Relaxed structures: Ga3AlPSb3

Films of Ga3AlPSb3 with (11-20) faces were cut to different thicknesses. Each has the bulk's composition, and bare surfaces. Indices refer to the conventional cell of the ordered crystal (P3m1). The in-plane lattice was held at the bulk's, and all atoms relaxed.

Ga3AlPSb3 (P3m1), relaxed in HSE06:
{"group": "P3m1", "cell": {"a": 4.209, "c": 13.892}, "sites": [["Al", "1a", 0, 0, 0.7345], ["Ga", "1a", 0, 0, 0.2551], ["Ga", "1c", "2/3", "1/3", 0.5157], ["Ga", "1c", "2/3", "1/3", 0.9961], ["P", "1c", "2/3", "1/3", 0.6878], ["Sb", "1a", 0, 0, 0.4461], ["Sb", "1a", 0, 0, 0.9274], ["Sb", "1c", "2/3", "1/3", 0.1871]]}

Ga3AlPSb3 (P3m1), relaxed in PBEsol:
{"group": "P3m1", "cell": {"a": 4.193, "c": 13.829}, "sites": [["Al", "1a", 0, 0, 0.7336], ["Ga", "1a", 0, 0, 0.2555], ["Ga", "1c", "2/3", "1/3", 0.516], ["Ga", "1c", "2/3", "1/3", 0.9961], ["P", "1c", "2/3", "1/3", 0.6881], ["Sb", "1a", 0, 0, 0.4463], ["Sb", "1a", 0, 0, 0.9272], ["Sb", "1c", "2/3", "1/3", 0.1871]]}

Ga3AlPSb3 (P3m1), relaxed in r2SCAN:
{"group": "P3m1", "cell": {"a": 4.205, "c": 13.895}, "sites": [["Al", "1a", 0, 0, 0.7345], ["Ga", "1a", 0, 0, 0.2552], ["Ga", "1c", "2/3", "1/3", 0.5155], ["Ga", "1c", "2/3", "1/3", 0.9964], ["P", "1c", "2/3", "1/3", 0.6874], ["Sb", "1a", 0, 0, 0.4459], ["Sb", "1a", 0, 0, 0.9276], ["Sb", "1c", "2/3", "1/3", 0.1872]]}

The (11-20) surface of Ga3AlPSb3 (P3m1), 4.2 Å film, relaxed in HSE06:
16
Lattice="13.8923 0 0 0 7.2907 0 0 0 15.0967" pbc="T T F"
Sb 1.059 3.712 6.145
Sb 7.869 3.743 6.129
Sb 11.415 6.082 6.143
P 4.488 5.891 6.667
Al 3.448 3.903 7.224
Ga 10.26 3.967 7.19
Ga 13.808 5.83 7.186
Ga 6.699 5.757 7.319
Ga 6.699 2.111 7.778
Al 3.448 0.258 7.873
Ga 10.26 0.322 7.906
Ga 13.808 2.184 7.91
P 4.488 2.245 8.43
Sb 1.059 0.066 8.952
Sb 7.869 0.097 8.967
Sb 11.415 2.437 8.953

The (11-20) surface of Ga3AlPSb3 (P3m1), 4.2 Å film, relaxed in PBEsol:
16
Lattice="13.8287 0 0 0 7.2627 0 0 0 15.0967" pbc="T T F"
Sb 1.053 3.709 6.136
Sb 7.836 3.749 6.134
Sb 11.368 6.027 6.143
P 4.471 5.867 6.628
Al 3.433 3.885 7.237
Ga 10.208 3.937 7.218
Ga 13.744 5.81 7.207
Ga 6.663 5.752 7.327
Ga 6.663 2.12 7.769
Al 3.433 0.253 7.86
Ga 10.208 0.306 7.878
Ga 13.744 2.178 7.889
P 4.471 2.235 8.469
Sb 1.053 0.078 8.961
Sb 7.836 0.118 8.963
Sb 11.368 2.395 8.954

The (11-20) surface of Ga3AlPSb3 (P3m1), 4.2 Å film, relaxed in r2SCAN:
16
Lattice="13.8944 0 0 0 7.2832 0 0 0 15.0967" pbc="T T F"
Sb 7.873 3.737 6.139
Sb 1.055 3.709 6.155
Sb 11.415 6.077 6.151
P 4.495 5.882 6.674
Al 3.45 3.897 7.225
Ga 10.26 3.965 7.191
Ga 13.805 5.826 7.185
Ga 6.701 5.751 7.315
Ga 6.701 2.11 7.781
Al 3.45 0.256 7.872
Ga 10.26 0.323 7.906
Ga 13.805 2.184 7.912
P 4.495 2.24 8.423
Sb 1.055 0.067 8.942
Sb 11.415 2.436 8.946
Sb 7.873 0.096 8.958

The (11-20) surface of Ga3AlPSb3 (P3m1), 6.3 Å film, relaxed in HSE06:
24
Lattice="13.8923 0 0 0 7.2907 0 0 0 17.1933" pbc="T T F"
Sb 1.044 3.44 6.178
Sb 7.703 3.472 6.182
Sb 11.32 6.279 6.171
P 4.384 6.105 6.572
Ga 10.188 4.024 6.847
Ga 13.803 5.703 6.834
Ga 6.63 5.723 6.919
Al 3.47 4.01 7.047
Sb 1.065 0.033 8.597
Sb 7.845 0.083 8.597
P 4.427 2.418 8.597
Sb 11.403 2.435 8.597
Ga 0.218 2.587 8.597
Ga 6.858 2.616 8.597
Al 3.787 7.228 8.597
Ga 10.555 7.16 8.597
Al 3.47 4.01 10.147
Ga 10.188 4.024 10.347
Ga 6.63 5.723 10.275
Ga 13.803 5.703 10.359
P 4.384 6.105 10.621
Sb 1.044 3.44 11.016
Sb 7.703 3.472 11.011
Sb 11.32 6.279 11.022

The (11-20) surface of Ga3AlPSb3 (P3m1), 6.3 Å film, relaxed in PBEsol:
24
Lattice="13.8287 0 0 0 7.2627 0 0 0 17.1933" pbc="T T F"
Sb 1.027 3.42 6.177
Sb 7.672 3.457 6.191
Sb 11.268 6.251 6.179
P 4.364 6.088 6.555
Ga 10.14 4.01 6.883
Ga 6.599 5.697 6.945
Ga 13.736 5.675 6.868
Al 3.444 4.001 7.068
Sb 1.074 0.045 8.597
Sb 7.811 0.104 8.597
P 4.413 2.399 8.597
Sb 11.363 2.402 8.597
Ga 0.222 2.6 8.597
Ga 6.82 2.64 8.597
Ga 10.501 7.102 8.597
Al 3.794 7.189 8.597
Al 3.444 4.001 10.125
Ga 6.599 5.697 10.248
Ga 10.14 4.01 10.31
Ga 13.736 5.675 10.326
P 4.364 6.088 10.639
Sb 1.027 3.42 11.016
Sb 7.672 3.457 11.003
Sb 11.268 6.251 11.015

The (11-20) surface of Ga3AlPSb3 (P3m1), 6.3 Å film, relaxed in r2SCAN:
24
Lattice="13.8944 0 0 0 7.2832 0 0 0 17.1933" pbc="T T F"
Sb 1.039 3.441 6.181
Sb 7.708 3.473 6.187
Sb 11.322 6.268 6.176
P 4.392 6.093 6.574
Ga 13.802 5.701 6.84
Ga 10.189 4.018 6.852
Ga 6.632 5.719 6.922
Al 3.472 4.001 7.046
Sb 1.064 0.037 8.597
Sb 7.848 0.085 8.597
P 4.434 2.413 8.597
Sb 11.404 2.43 8.597
Ga 0.21 2.587 8.597
Ga 6.859 2.615 8.597
Al 3.788 7.222 8.597
Ga 10.55 7.151 8.597
Al 3.472 4.001 10.148
Ga 10.189 4.018 10.341
Ga 6.632 5.719 10.272
Ga 13.802 5.701 10.353
P 4.392 6.093 10.619
Sb 1.039 3.441 11.012
Sb 7.708 3.473 11.006
Sb 11.322 6.268 11.018

The (11-20) surface of Ga3AlPSb3 (P3m1), 8.4 Å film, relaxed in HSE06:
32
Lattice="13.8923 0 0 0 7.2907 0 0 0 19.29" pbc="T T F"
Sb 1.049 3.482 6.113
Sb 7.687 3.526 6.094
Sb 11.344 6.236 6.125
P 4.35 6.048 6.725
Ga 10.142 4.048 6.877
Ga 13.797 5.684 6.919
Ga 6.594 5.678 7.041
Al 3.388 3.983 7.214
Ga 0.124 2.52 8.418
Ga 6.845 2.539 8.43
Ga 10.485 7.231 8.448
Sb 1.044 0.035 8.646
Sb 7.808 0.057 8.638
P 4.435 2.398 8.635
Sb 11.346 2.447 8.583
Al 3.758 7.275 8.647
Al 3.758 3.629 10.643
Sb 1.044 3.681 10.644
Sb 7.808 3.702 10.652
P 4.435 6.043 10.655
Sb 11.346 6.093 10.707
Ga 10.485 3.585 10.842
Ga 0.124 6.165 10.872
Ga 6.845 6.184 10.86
Al 3.388 0.338 12.076
Ga 6.594 2.033 12.249
Ga 10.142 0.403 12.413
Ga 13.797 2.038 12.371
P 4.35 2.402 12.565
Sb 11.344 2.591 13.165
Sb 1.049 7.128 13.177
Sb 7.687 7.171 13.196

The (11-20) surface of Ga3AlPSb3 (P3m1), 8.4 Å film, relaxed in PBEsol:
32
Lattice="13.8287 0 0 0 7.2627 0 0 0 19.29" pbc="T T F"
Sb 1.03 3.461 6.112
Sb 7.657 3.519 6.101
Sb 11.304 6.209 6.144
P 4.322 6.025 6.724
Ga 10.092 4.044 6.911
Ga 13.737 5.648 6.963
Ga 6.557 5.648 7.076
Al 3.35 3.97 7.249
Ga 0.119 2.523 8.422
Ga 6.82 2.551 8.433
Ga 10.433 7.183 8.459
Sb 7.773 0.071 8.644
P 4.429 2.378 8.635
Sb 11.293 2.424 8.585
Sb 1.048 0.047 8.658
Al 3.759 7.242 8.661
Al 3.759 3.611 10.63
Sb 1.048 3.679 10.632
Sb 7.773 3.702 10.646
P 4.429 6.009 10.655
Sb 11.293 6.055 10.705
Ga 10.433 3.552 10.831
Ga 0.119 6.155 10.868
Ga 6.82 6.182 10.857
Al 3.35 0.339 12.041
Ga 6.557 2.016 12.214
Ga 13.737 2.017 12.327
Ga 10.092 0.412 12.379
P 4.322 2.394 12.566
Sb 11.304 2.578 13.146
Sb 1.03 7.093 13.178
Sb 7.657 7.15 13.189

The (11-20) surface of Ga3AlPSb3 (P3m1), 8.4 Å film, relaxed in r2SCAN:
32
Lattice="13.8944 0 0 0 7.2832 0 0 0 19.29" pbc="T T F"
Sb 1.042 3.479 6.122
Sb 7.691 3.522 6.105
Sb 11.343 6.226 6.135
P 4.362 6.038 6.731
Ga 10.144 4.04 6.881
Ga 13.794 5.679 6.918
Ga 6.601 5.676 7.041
Al 3.395 3.974 7.202
Ga 0.12 2.52 8.429
Ga 6.844 2.54 8.44
Ga 10.483 7.22 8.457
Sb 1.041 0.037 8.636
Sb 7.811 0.061 8.633
P 4.439 2.397 8.632
Sb 11.349 2.441 8.579
Al 3.757 7.27 8.647
Al 3.757 3.628 10.643
Sb 1.041 3.679 10.654
Sb 7.811 3.702 10.657
P 4.439 6.038 10.658
Sb 11.349 6.083 10.711
Ga 10.483 3.579 10.833
Ga 0.12 6.162 10.861
Ga 6.844 6.181 10.85
Al 3.395 0.333 12.088
Ga 6.601 2.034 12.249
Ga 10.144 0.399 12.409
Ga 13.794 2.038 12.372
P 4.362 2.397 12.559
Sb 11.343 2.584 13.155
Sb 1.042 7.121 13.168
Sb 7.691 7.164 13.185

The (11-20) surface of Ga3AlPSb3 (P3m1), 10.5 Å film, relaxed in HSE06:
40
Lattice="13.8923 0 0 0 7.2907 0 0 0 21.3867" pbc="T T F"
Sb 1.057 3.454 6.144
Sb 7.649 3.497 6.122
Sb 11.323 6.234 6.111
Ga 10.12 4.042 6.839
P 4.32 6.051 6.771
Ga 13.785 5.669 6.863
Ga 6.568 5.675 6.999
Al 3.368 3.99 7.277
Ga 10.472 7.224 8.442
Sb 7.801 0.072 8.543
Sb 11.345 2.434 8.517
Ga 0.125 2.518 8.457
Ga 6.813 2.54 8.477
Sb 1.038 0.038 8.554
P 4.412 2.396 8.72
Al 3.734 7.272 8.705
Sb 1.048 3.648 10.693
Ga 10.428 3.636 10.693
Al 3.768 3.664 10.693
Sb 7.764 3.663 10.693
Ga 0.09 6.106 10.693
P 4.425 6.082 10.693
Ga 6.835 6.138 10.693
Sb 11.328 6.106 10.693
P 4.412 2.396 12.667
Al 3.734 7.272 12.682
Sb 1.038 0.038 12.832
Sb 7.801 0.072 12.843
Sb 11.345 2.434 12.869
Ga 0.125 2.518 12.93
Ga 6.813 2.54 12.909
Ga 10.472 7.224 12.945
Al 3.368 3.99 14.11
Ga 6.568 5.675 14.388
Ga 10.12 4.042 14.547
Ga 13.785 5.669 14.523
P 4.32 6.051 14.616
Sb 1.057 3.454 15.243
Sb 7.649 3.497 15.265
Sb 11.323 6.234 15.275

The (11-20) surface of Ga3AlPSb3 (P3m1), 10.5 Å film, relaxed in PBEsol:
40
Lattice="13.8287 0 0 0 7.2627 0 0 0 21.3867" pbc="T T F"
Sb 7.621 3.484 6.139
Sb 11.277 6.208 6.135
Sb 1.036 3.431 6.152
P 4.292 6.031 6.769
Ga 10.071 4.035 6.883
Ga 13.718 5.634 6.909
Ga 6.531 5.642 7.036
Al 3.328 3.983 7.318
Sb 7.764 0.085 8.55
Sb 11.294 2.41 8.527
Ga 0.121 2.523 8.47
Ga 6.782 2.551 8.486
Ga 10.419 7.178 8.455
Sb 1.04 0.049 8.561
P 4.399 2.38 8.727
Al 3.731 7.241 8.715
Sb 1.053 3.642 10.693
Al 3.769 3.649 10.693
Ga 10.383 3.612 10.693
Sb 7.734 3.657 10.693
P 4.415 6.05 10.693
Ga 0.094 6.091 10.693
Ga 6.811 6.122 10.693
Sb 11.28 6.072 10.693
P 4.399 2.38 12.66
Al 3.731 7.241 12.672
Sb 1.04 0.049 12.826
Sb 7.764 0.085 12.837
Sb 11.294 2.41 12.86
Ga 0.121 2.523 12.916
Ga 6.782 2.551 12.901
Ga 10.419 7.178 12.932
Al 3.328 3.983 14.069
Ga 6.531 5.642 14.35
Ga 10.071 4.035 14.504
Ga 13.718 5.634 14.478
P 4.292 6.031 14.617
Sb 1.036 3.431 15.235
Sb 7.621 3.484 15.248
Sb 11.277 6.208 15.252

The (11-20) surface of Ga3AlPSb3 (P3m1), 10.5 Å film, relaxed in r2SCAN:
40
Lattice="13.8944 0 0 0 7.2832 0 0 0 21.3867" pbc="T T F"
Sb 1.049 3.453 6.149
Sb 7.654 3.497 6.131
Sb 11.324 6.222 6.121
Ga 10.122 4.034 6.846
P 4.332 6.041 6.774
Ga 13.783 5.665 6.871
Ga 6.573 5.672 7.003
Al 3.375 3.981 7.266
Ga 10.469 7.214 8.447
Sb 7.803 0.074 8.545
Sb 11.345 2.428 8.518
Ga 0.119 2.517 8.461
Ga 6.814 2.54 8.483
Sb 1.036 0.04 8.554
P 4.416 2.395 8.718
Al 3.736 7.266 8.704
Sb 1.043 3.645 10.693
Ga 10.429 3.63 10.693
Al 3.766 3.661 10.693
Sb 7.769 3.663 10.693
Ga 0.088 6.102 10.693
P 4.428 6.077 10.693
Ga 6.834 6.133 10.693
Sb 11.331 6.097 10.693
P 4.416 2.395 12.669
Al 3.736 7.266 12.683
Sb 1.036 0.04 12.833
Sb 7.803 0.074 12.842
Sb 11.345 2.428 12.869
Ga 0.119 2.517 12.925
Ga 6.814 2.54 12.904
Ga 10.469 7.214 12.939
Al 3.375 3.981 14.121
Ga 6.573 5.672 14.384
Ga 10.122 4.034 14.54
Ga 13.783 5.665 14.516
P 4.332 6.041 14.613
Sb 1.049 3.453 15.237
Sb 7.654 3.497 15.256
Sb 11.324 6.222 15.266
